Relaxed structures: Ge3Si5

Biaxial strain was applied to Ge3Si5 in the (0001) plane. Positive strain is tensile. The atoms and the rest of the lattice relaxed, so that the only stress is the imposed one.

Ge3Si5 (P3m1), relaxed in PBE+rVV10L (VASP):
{"group": "P3m1", "cell": {"a": 3.916, "c": 12.946}, "sites": [["Ge", "1a", 0, 0, 0.7166], ["Ge", "1c", "2/3", "1/3", 0.4652], ["Ge", "1c", "2/3", "1/3", 0.7866], ["Si", "1a", 0, 0, 0.0335], ["Si", "1a", 0, 0, 0.2176], ["Si", "1a", 0, 0, 0.5293], ["Si", "1c", "2/3", "1/3", 0.2768], ["Si", "1c", "2/3", "1/3", 0.9744]]}

Ge3Si5 (P3m1), -1% biaxial strain in the (0001) plane, relaxed in PBE (GPAW):
{"group": "P3m1", "cell": {"a": 3.888, "c": 13.014}, "sites": [["Ge", "1a", 0, 0, 0.7164], ["Ge", "1c", "2/3", "1/3", 0.465], ["Ge", "1c", "2/3", "1/3", 0.7866], ["Si", "1a", 0, 0, 0.0338], ["Si", "1a", 0, 0, 0.2173], ["Si", "1a", 0, 0, 0.5298], ["Si", "1c", "2/3", "1/3", 0.2774], ["Si", "1c", "2/3", "1/3", 0.9737]]}

Ge3Si5 (P3m1), -1% biaxial strain in the (0001) plane, relaxed in PBE+rVV10L (VASP):
{"group": "P3m1", "cell": {"a": 3.877, "c": 12.988}, "sites": [["Ge", "1a", 0, 0, 0.7161], ["Ge", "1c", "2/3", "1/3", 0.4647], ["Ge", "1c", "2/3", "1/3", 0.7871], ["Si", "1a", 0, 0, 0.0339], ["Si", "1a", 0, 0, 0.2172], ["Si", "1a", 0, 0, 0.5297], ["Si", "1c", "2/3", "1/3", 0.2772], ["Si", "1c", "2/3", "1/3", 0.974]]}

Ge3Si5 (P3m1), -1% biaxial strain in the (0001) plane, relaxed in LDA (CP2K):
{"group": "P3m1", "cell": {"a": 3.805, "c": 12.747}, "sites": [["Ge", "1a", 0, 0, 0.7167], ["Ge", "1c", "2/3", "1/3", 0.466], ["Ge", "1c", "2/3", "1/3", 0.7853], ["Si", "1a", 0, 0, 0.0332], ["Si", "1a", 0, 0, 0.2175], ["Si", "1a", 0, 0, 0.5304], ["Si", "1c", "2/3", "1/3", 0.2788], ["Si", "1c", "2/3", "1/3", 0.972]]}

Ge3Si5 (P3m1), -2% biaxial strain in the (0001) plane, relaxed in PBE (GPAW):
{"group": "P3m1", "cell": {"a": 3.848, "c": 13.057}, "sites": [["Ge", "1a", 0, 0, 0.7159], ["Ge", "1c", "2/3", "1/3", 0.4645], ["Ge", "1c", "2/3", "1/3", 0.7872], ["Si", "1a", 0, 0, 0.0342], ["Si", "1a", 0, 0, 0.2169], ["Si", "1a", 0, 0, 0.5302], ["Si", "1c", "2/3", "1/3", 0.2779], ["Si", "1c", "2/3", "1/3", 0.9732]]}

Ge3Si5 (P3m1), -2% biaxial strain in the (0001) plane, relaxed in PBE+rVV10L (VASP):
{"group": "P3m1", "cell": {"a": 3.837, "c": 13.034}, "sites": [["Ge", "1a", 0, 0, 0.7156], ["Ge", "1c", "2/3", "1/3", 0.4642], ["Ge", "1c", "2/3", "1/3", 0.7877], ["Si", "1a", 0, 0, 0.0344], ["Si", "1a", 0, 0, 0.2168], ["Si", "1a", 0, 0, 0.5301], ["Si", "1c", "2/3", "1/3", 0.2776], ["Si", "1c", "2/3", "1/3", 0.9736]]}

Ge3Si5 (P3m1), -2% biaxial strain in the (0001) plane, relaxed in LDA (CP2K):
{"group": "P3m1", "cell": {"a": 3.767, "c": 12.789}, "sites": [["Ge", "1a", 0, 0, 0.7163], ["Ge", "1c", "2/3", "1/3", 0.4655], ["Ge", "1c", "2/3", "1/3", 0.7858], ["Si", "1a", 0, 0, 0.0337], ["Si", "1a", 0, 0, 0.2171], ["Si", "1a", 0, 0, 0.5309], ["Si", "1c", "2/3", "1/3", 0.2793], ["Si", "1c", "2/3", "1/3", 0.9715]]}

Ge3Si5 (P3m1), -3% biaxial strain in the (0001) plane, relaxed in PBE (GPAW):
{"group": "P3m1", "cell": {"a": 3.809, "c": 13.104}, "sites": [["Ge", "1a", 0, 0, 0.7153], ["Ge", "1c", "2/3", "1/3", 0.464], ["Ge", "1c", "2/3", "1/3", 0.7877], ["Si", "1a", 0, 0, 0.0347], ["Si", "1a", 0, 0, 0.2164], ["Si", "1a", 0, 0, 0.5307], ["Si", "1c", "2/3", "1/3", 0.2784], ["Si", "1c", "2/3", "1/3", 0.9728]]}

Ge3Si5 (P3m1), -3% biaxial strain in the (0001) plane, relaxed in PBE+rVV10L (VASP):
{"group": "P3m1", "cell": {"a": 3.798, "c": 13.085}, "sites": [["Ge", "1a", 0, 0, 0.7149], ["Ge", "1c", "2/3", "1/3", 0.4634], ["Ge", "1c", "2/3", "1/3", 0.7885], ["Si", "1a", 0, 0, 0.035], ["Si", "1a", 0, 0, 0.2163], ["Si", "1a", 0, 0, 0.5306], ["Si", "1c", "2/3", "1/3", 0.278], ["Si", "1c", "2/3", "1/3", 0.9733]]}

Ge3Si5 (P3m1), -3% biaxial strain in the (0001) plane, relaxed in LDA (CP2K):
{"group": "P3m1", "cell": {"a": 3.728, "c": 12.836}, "sites": [["Ge", "1a", 0, 0, 0.7158], ["Ge", "1c", "2/3", "1/3", 0.465], ["Ge", "1c", "2/3", "1/3", 0.7863], ["Si", "1a", 0, 0, 0.0342], ["Si", "1a", 0, 0, 0.2166], ["Si", "1a", 0, 0, 0.5314], ["Si", "1c", "2/3", "1/3", 0.2798], ["Si", "1c", "2/3", "1/3", 0.971]]}

Ge3Si5 (P3m1), -3% biaxial strain in the (0001) plane, other dimensions held, relaxed in PBE (GPAW):
{"group": "P3m1", "cell": {"a": 3.809, "c": 12.974}, "sites": [["Ge", "1a", 0, 0, 0.7156], ["Ge", "1c", "2/3", "1/3", 0.4643], ["Ge", "1c", "2/3", "1/3", 0.7875], ["Si", "1a", 0, 0, 0.0344], ["Si", "1a", 0, 0, 0.2167], ["Si", "1a", 0, 0, 0.5304], ["Si", "1c", "2/3", "1/3", 0.2781], ["Si", "1c", "2/3", "1/3", 0.973]]}

Ge3Si5 (P3m1), -3% biaxial strain in the (0001) plane, other dimensions held, relaxed in PBE+rVV10L (VASP):
{"group": "P3m1", "cell": {"a": 3.798, "c": 12.946}, "sites": [["Ge", "1a", 0, 0, 0.7152], ["Ge", "1c", "2/3", "1/3", 0.4638], ["Ge", "1c", "2/3", "1/3", 0.7882], ["Si", "1a", 0, 0, 0.0346], ["Si", "1a", 0, 0, 0.2167], ["Si", "1a", 0, 0, 0.5303], ["Si", "1c", "2/3", "1/3", 0.2777], ["Si", "1c", "2/3", "1/3", 0.9736]]}

Ge3Si5 (P3m1), -3% biaxial strain in the (0001) plane, other dimensions held, relaxed in LDA (CP2K):
{"group": "P3m1", "cell": {"a": 3.728, "c": 12.707}, "sites": [["Ge", "1a", 0, 0, 0.716], ["Ge", "1c", "2/3", "1/3", 0.4653], ["Ge", "1c", "2/3", "1/3", 0.786], ["Si", "1a", 0, 0, 0.0339], ["Si", "1a", 0, 0, 0.2169], ["Si", "1a", 0, 0, 0.5311], ["Si", "1c", "2/3", "1/3", 0.2796], ["Si", "1c", "2/3", "1/3", 0.9713]]}
